Monoclinic Mo3SiGe5 from first principles

This crystal was modelled from MoSi2 (P6222) by replacing 83.3% of the Si by Ge in an ordered pattern.

VASP relaxed the cell in r2SCAN, with PBE PAW potentials (Si, Ge_d, Mo_sv), a 500 eV cutoff, Gaussian smearing of 0.02 eV. That geometry also served for the hybrid HSE06 (VASP). A copy was also relaxed with PBEsol (GPAW) and the machine-learned potential MACE-MPA-0.

Computing times, on virtual CPUs of a shared Intel Xeon server
Method | k-points | One run
r2SCAN (VASP) | 7×7×4 | not given
PBEsol (GPAW) | 7×7×4 | 3.2 min on 2 CPUs
HSE06 (VASP) | 4×4×2 | not given
HSE03 (VASP) | 4×4×2 | not given
MACE-MPA-0 | n/a | under 1 s on 1 CPU
One run is the wall time to compute the 9-atom cell from scratch, at fixed geometry with those k-points, plus any analysis of its bands, orbitals and charges, which differs between methods.

Optical values are for the mean permittivity over polarisations, from direct transitions, broadened by 0.1 eV or more, and lack excitons, local fields and phonons. They have a k-mesh of their own (10×10×6), which can leave them a few per cent off. For HSE06 they come from the transitions of r2SCAN, all moved by the difference between the direct gaps, which can jump by a few tenths of an eV where that gap changes its k-point or its bands. The onset of absorption is not the band gap. In tests on known crystals, it was typically 23% too low in PBEsol and 8% too low in r2SCAN, but 9% too high with the hybrid HSE06. In tests on known crystals, the index and extinction at 193 nm were typically 0.1 off, and at times 0.6. A method whose gap is too narrow can find absorption in a crystal that is really transparent at that wavelength.

The crystal is monoclinic (C2). Its primitive cell in POSCAR format:
Mo3SiGe5
1.0
4.7735 0.0047 -0.0043
-2.3827 4.127 0.0085
-0.006 0.0105 6.736
Ge Si Mo
5 1 3
Direct
0.1691 0.3312 0.9954
0.834 0.1666 0.3321
0.6693 0.8347 0.6667
0.834 0.6674 0.0012
0.1691 0.8379 0.3379
0.3346 0.1673 0.6667
0.496 0.0007 0.9972
0.496 0.4953 0.3361
0.998 0.499 0.6667

Property | r2SCAN | HSE06 | PBEsol | MACE-MPA-0
Band gap (eV) | 0.02 | 0.37 | 0.00 | n/a
Formation energy (eV/atom) | −0.104 | n/a | −0.263 | −0.167
Volume per atom (Å³) | 14.75 | n/a | 14.57 | 15.09
Onset of strong absorption (10 per μm), in eV | 0.93 | 1.23 | n/a | n/a
Reflectance at 589 nm (%) | 53.6 | 56.2 | 54.2 | n/a
Refractive index at 589 nm | 5.04 | 5.46 | 4.97 | n/a
Extinction coefficient at 193 nm | 3.59 | 3.59 | 3.62 | n/a
Bulk modulus (GPa) | n/a | n/a | n/a | 186

At 0 K, PBEsol finds no imaginary vibration at the zone centre. Its r2SCAN energy of mixing from MoSi2 and MoGe2 in the P6222 structure is +15 meV/atom.